Relaxed structures: Hf5Te4

In Hf5Te4, every Te atom was replaced by S or Se. Each began in the structure of Hf5Te4, and the atoms and the lattice relaxed within its symmetry.

Hf5Te4 (I4/m), relaxed in r2SCAN (our DFT code):
{"group": "I4/m", "cell": {"a": 10.713, "c": 3.795}, "sites": [["Hf", "2a", 0, 0, 0], ["Hf", "8h", 0.1314, 0.8104, 0.5], ["Te", "8h", 0.0521, 0.2838, 0]]}

Hf5Te4 (I4/m), relaxed in vdW-DF2 (VASP):
{"group": "I4/m", "cell": {"a": 10.977, "c": 3.96}, "sites": [["Hf", "2a", 0, 0, 0], ["Hf", "8h", 0.1252, 0.8158, 0.5], ["Te", "8h", 0.0563, 0.2863, 0]]}

Hf5Te4 (I4/m), relaxed in HSE06 (our DFT code):
{"group": "I4/m", "cell": {"a": 10.789, "c": 3.719}, "sites": [["Hf", "2a", 0, 0, 0], ["Hf", "8h", 0.1336, 0.8076, 0.5], ["Te", "8h", 0.0508, 0.2836, 0]]}

Hf5S4 (I4/m), relaxed in PBEsol (VASP):
{"group": "I4/m", "cell": {"a": 10.042, "c": 3.384}, "sites": [["Hf", "2a", 0, 0, 0], ["Hf", "8h", 0.13, 0.7985, 0.5], ["S", "8h", 0.0578, 0.2645, 0]]}

Hf5S4 (I4/m), relaxed in vdW-DF2 (VASP):
{"group": "I4/m", "cell": {"a": 10.435, "c": 3.476}, "sites": [["Hf", "2a", 0, 0, 0], ["Hf", "8h", 0.1327, 0.7992, 0.5], ["S", "8h", 0.054, 0.2673, 0]]}

Hf5S4 (I4/m), relaxed in HSE06 (our DFT code):
{"group": "I4/m", "cell": {"a": 10.186, "c": 3.4}, "sites": [["Hf", "2a", 0, 0, 0], ["Hf", "8h", 0.1312, 0.7977, 0.5], ["S", "8h", 0.0567, 0.2619, 0]]}

Hf5Se4 (I4/m), relaxed in vdW-DF2 (VASP):
{"group": "I4/m", "cell": {"a": 10.729, "c": 3.588}, "sites": [["Hf", "2a", 0, 0, 0], ["Hf", "8h", 0.1357, 0.8043, 0.5], ["Se", "8h", 0.0494, 0.2782, 0]]}

Hf5Se4 (I4/m), relaxed in HSE06 (our DFT code):
{"group": "I4/m", "cell": {"a": 10.454, "c": 3.492}, "sites": [["Hf", "2a", 0, 0, 0], ["Hf", "8h", 0.1346, 0.8019, 0.5], ["Se", "8h", 0.0517, 0.273, 0]]}

Hf5Se4 (I4/m), held on the lattice of Hf5Te4, relaxed in r2SCAN (our DFT code):
{"group": "I4/m", "cell": {"a": 10.713, "c": 3.795}, "sites": [["Hf", "2a", 0, 0, 0], ["Hf", "8h", 0.1341, 0.8069, 0.5], ["Se", "8h", 0.0541, 0.263, 0]]}

Hf5Se4 (I4/m), held on the lattice of Hf5Te4, relaxed in PBEsol (VASP):
{"group": "I4/m", "cell": {"a": 10.604, "c": 3.729}, "sites": [["Hf", "2a", 0, 0, 0], ["Hf", "8h", 0.1308, 0.8068, 0.5], ["Se", "8h", 0.0562, 0.2645, 0]]}

Hf5Se4 (I4/m), held on the lattice of Hf5Te4, relaxed in vdW-DF2 (VASP):
{"group": "I4/m", "cell": {"a": 10.976, "c": 3.96}, "sites": [["Hf", "2a", 0, 0, 0], ["Hf", "8h", 0.1209, 0.813, 0.5], ["Se", "8h", 0.0658, 0.2677, 0]]}

Hf5Se4 (I4/m), held on the lattice of Hf5Te4, relaxed in HSE06 (our DFT code):
{"group": "I4/m", "cell": {"a": 10.789, "c": 3.718}, "sites": [["Hf", "2a", 0, 0, 0], ["Hf", "8h", 0.1349, 0.8049, 0.5], ["Se", "8h", 0.0518, 0.2618, 0]]}
